Relaxed structures: YInSe3

In YInSe3, a fraction x of the Se atoms was replaced by S. Every composition used one cell of 10 atoms with 6 of these sites, and the atoms and the lattice relaxed.

YInSe3 (R3c), relaxed in BEEF-vdW (VASP):
{"group": "R3c", "cell": {"a": 7.179, "c": 19.232}, "sites": [["In", "6a", 0, 0, 0.293], ["Se", "18b", 0.0073, 0.3051, 0.3997], ["Y", "6a", 0, 0, 0.4992]]}

YInSe3 (R3c), relaxed in LDA (CP2K):
{"group": "R3c", "cell": {"a": 6.998, "c": 18.566}, "sites": [["In", "6a", 0, 0, 0.2055], ["Se", "18b", 0.0384, 0.3615, 0.2679], ["Y", "6a", 0, 0, 0.4995]]}

YInSe2S (Cc), relaxed in PBEsol (our DFT code):
{"group": "Cc", "cell": {"a": 12.152, "b": 6.878, "c": 7.263, "beta": 121.84}, "sites": [["In", "4a", 0.4667, 0.2348, 0.1212], ["S", "4a", 0.1988, 0.3875, 0.808], ["Se", "4a", 0.3535, 0.0504, 0.3016], ["Se", "4a", 0.4969, 0.4101, 0.7953], ["Y", "4a", 0.2427, 0.2683, 0.4996]]}

Y2In2Se3S3 (P1), relaxed in PBEsol (our DFT code):
10
Lattice="3.5596 1.7975 6.1277 -3.399 1.8382 6.024 0.1155 -4.0977 6.2251" pbc="T T T"
In -0.131 -0.128 5.355
Y 3.494 1.706 6.194
S -0.971 -1.893 7.311
Se -0.903 1.637 7.339
S 2.263 -0.329 7.353
Y 0.268 -0.25 9.131
S 1.219 1.96 10.305
Se -2.273 -0.43 10.449
Se 1.534 -2.33 10.495
In 0.297 -0.217 14.575

Y2In2Se3S3 (P1), relaxed in BEEF-vdW (VASP):
10
Lattice="3.6442 1.7716 6.2911 -3.4726 1.8246 6.1766 0.1314 -4.1913 6.4276" pbc="T T T"
In -0.14 -0.143 5.442
Y 3.571 1.672 6.332
Se -0.931 1.595 7.542
S -0.969 -1.999 7.556
S 2.355 -0.33 7.628
Y 0.281 -0.328 9.364
S 1.234 1.848 10.641
Se -2.303 -0.517 10.748
Se 1.576 -2.404 10.819
In 0.329 -0.29 14.923

Y2In2Se3S3 (P1), relaxed in LDA (CP2K):
10
Lattice="3.5324 1.7828 6.0555 -3.3716 1.8234 5.9522 0.1153 -4.0756 6.1547" pbc="T T T"
In -0.129 -0.133 5.278
Y 3.467 1.693 6.133
S -0.951 -1.884 7.228
S 2.237 -0.328 7.257
Se -0.903 1.615 7.26
Y 0.271 -0.253 9.033
S 1.2 1.944 10.183
Se -2.244 -0.443 10.331
Se 1.525 -2.31 10.38
In 0.296 -0.222 14.389

Y2In2SeS5 (P1), relaxed in PBEsol (our DFT code):
10
Lattice="3.3842 2.0618 6.0369 -3.3787 2.0494 6.0377 -0.0081 -3.845 5.9509" pbc="T T T"
In 0.115 0.064 5.305
Y -0.019 -3.775 6.027
S -1.115 -1.606 7.156
S 2.021 0.038 7.198
S -0.925 1.926 7.171
Y -0.068 0.079 8.993
S 1.385 -1.87 10.162
S -2.453 -0.003 10.184
Se 1.079 2.329 10.258
In -0.041 0.167 14.3

YInS3 (R3c), relaxed in PBEsol (our DFT code):
{"group": "R3c", "cell": {"a": 6.737, "c": 17.858}, "sites": [["In", "6a", 0, 0, 0.2944], ["S", "18b", 0.0155, 0.3065, 0.3983], ["Y", "6a", 0, 0, 0.002]]}

YInS3 (R3c), relaxed in BEEF-vdW (VASP):
{"group": "R3c", "cell": {"a": 6.832, "c": 18.263}, "sites": [["In", "6a", 0, 0, 0.2072], ["S", "18b", 0.0381, 0.3603, 0.2673], ["Y", "6a", 0, 0, 0.4994]]}

YInS3 (R3c), relaxed in LDA (CP2K):
{"group": "R3c", "cell": {"a": 6.694, "c": 17.605}, "sites": [["In", "6a", 0, 0, 0.2929], ["S", "18b", 0.0141, 0.3042, 0.3984], ["Y", "6a", 0, 0, 0.0033]]}
